Relaxed structures: HfPtS2Se2

Biaxial strain was applied to a sheet of HfPtS2Se2 in its plane. Positive strain is tensile. Only the atoms relaxed in the strained cells.

A sheet of HfPtS2Se2, relaxed in r2SCAN (VASP):
6
Lattice="6.0642 0 0 0 3.6593 0 0 0 16.2866" pbc="T T F"
Se 5.136 1.83 6.545
Se 1.991 0 6.684
Pt 5.978 0 8.084
Hf 3.199 1.83 8.293
S 0.847 1.83 9.357
S 4.074 0 9.728

A sheet of HfPtS2Se2, relaxed in PBEsol (GPAW):
6
Lattice="5.9434 0 0 0 3.6269 0 0 0 16.2866" pbc="T T F"
Se 5.041 1.813 6.499
Se 1.954 0 6.697
Pt 5.816 0 8.083
Hf 3.191 1.813 8.294
S 0.818 1.813 9.335
S 3.982 0 9.784

A sheet of HfPtS2Se2, relaxed in SCAN (VASP):
6
Lattice="6.0127 0 0 0 3.6366 0 0 0 16.2866" pbc="T T F"
Se 5.096 1.818 6.543
Se 1.968 0 6.699
Pt 5.913 0 8.077
Hf 3.197 1.818 8.299
S 0.834 1.818 9.332
S 4.036 0 9.741

A sheet of HfPtS2Se2, +0.8% biaxial strain in its plane, relaxed in r2SCAN (VASP):
6
Lattice="6.1122 0 0 0 3.6886 0 0 0 16.2866" pbc="T T F"
Se 5.178 1.844 6.566
Se 2.006 0 6.69
Pt 6.034 0 8.083
Hf 3.21 1.844 8.296
S 0.854 1.844 9.349
S 4.111 0 9.707

A sheet of HfPtS2Se2, +0.8% biaxial strain in its plane, relaxed in PBEsol (GPAW):
6
Lattice="5.9912 0 0 0 3.656 0 0 0 16.2866" pbc="T T F"
Se 5.082 1.828 6.515
Se 1.967 0 6.709
Pt 5.868 0 8.081
Hf 3.212 1.828 8.297
S 0.823 1.828 9.321
S 4.018 0 9.768

A sheet of HfPtS2Se2, +0.8% biaxial strain in its plane, relaxed in SCAN (VASP):
6
Lattice="6.0606 0 0 0 3.6659 0 0 0 16.2866" pbc="T T F"
Se 5.139 1.833 6.562
Se 1.982 0 6.706
Pt 5.969 0 8.076
Hf 3.211 1.833 8.301
S 0.84 1.833 9.324
S 4.072 0 9.722

A sheet of HfPtS2Se2, +1.6% biaxial strain in its plane, relaxed in r2SCAN (VASP):
6
Lattice="6.1607 0 0 0 3.7179 0 0 0 16.2866" pbc="T T F"
Se 5.222 1.859 6.588
Se 2.021 0 6.696
Pt 6.091 0 8.083
Hf 3.22 1.859 8.299
S 0.86 1.859 9.341
S 4.149 0 9.685

A sheet of HfPtS2Se2, +1.6% biaxial strain in its plane, relaxed in PBEsol (GPAW):
6
Lattice="6.0388 0 0 0 3.685 0 0 0 16.2866" pbc="T T F"
Se 5.122 1.843 6.533
Se 1.981 0 6.718
Pt 5.92 0 8.08
Hf 3.229 1.843 8.3
S 0.829 1.843 9.308
S 4.055 0 9.751

A sheet of HfPtS2Se2, +1.6% biaxial strain in its plane, relaxed in SCAN (VASP):
6
Lattice="6.1087 0 0 0 3.6949 0 0 0 16.2866" pbc="T T F"
Se 5.182 1.847 6.587
Se 1.997 0 6.708
Pt 6.029 0 8.075
Hf 3.214 1.847 8.305
S 0.846 1.847 9.321
S 4.112 0 9.696

A sheet of HfPtS2Se2, +3.2% biaxial strain in its plane, relaxed in r2SCAN (VASP):
6
Lattice="6.2577 0 0 0 3.7764 0 0 0 16.2866" pbc="T T F"
Se 5.311 1.888 6.638
Se 2.052 0 6.7
Pt 6.212 0 8.084
Hf 3.226 1.888 8.304
S 0.875 1.888 9.335
S 4.226 0 9.63

A sheet of HfPtS2Se2, +3.2% biaxial strain in its plane, relaxed in PBEsol (GPAW):
6
Lattice="6.1339 0 0 0 3.7431 0 0 0 16.2866" pbc="T T F"
Se 5.202 1.872 6.572
Se 2.009 0 6.736
Pt 6.029 0 8.078
Hf 3.258 1.872 8.307
S 0.842 1.872 9.285
S 4.129 0 9.714

A sheet of HfPtS2Se2, +3.2% biaxial strain in its plane, relaxed in SCAN (VASP):
6
Lattice="6.2049 0 0 0 3.7531 0 0 0 16.2866" pbc="T T F"
Se 5.267 1.877 6.63
Se 2.026 0 6.716
Pt 6.144 0 8.075
Hf 3.231 1.877 8.312
S 0.862 1.877 9.308
S 4.186 0 9.65
